Relaxed structures: SnSiO4

In SnSiO4, a fraction x of the Sn atoms was replaced by Ge. Every composition used one cell of 12 atoms with 2 of these sites, and the atoms and the lattice relaxed.

SnSiO4 (P21), relaxed in PBEsol (VASP):
{"group": "P2_1", "cell": {"a": 5.33, "b": 4.237, "c": 7.807, "beta": 90.07}, "sites": [["O", "2a", 0.0323, 0.2979, 0.5721], ["O", "2a", 0.077, 0.2632, 0.2106], ["O", "2a", 0.3679, 0.7518, 0.642], ["O", "2a", 0.4639, 0.7557, 0.0968], ["Si", "2a", 0.0726, 0.6724, 0.614], ["Sn", "2a", 0.4311, 0.259, 0.1511]]}

GeSiO4 (P21), relaxed in PBEsol (VASP):
{"group": "P2_1", "cell": {"a": 4.999, "b": 5.037, "c": 7.035, "beta": 90.21}, "sites": [["Ge", "2a", 0.435, 0.1924, 0.8723], ["O", "2a", 0.0098, 0.1111, 0.4498], ["O", "2a", 0.0991, 0.2473, 0.817], ["O", "2a", 0.3831, 0.7863, 0.3274], ["O", "2a", 0.4788, 0.852, 0.9151], ["Si", "2a", 0.0661, 0.8109, 0.3782]]}
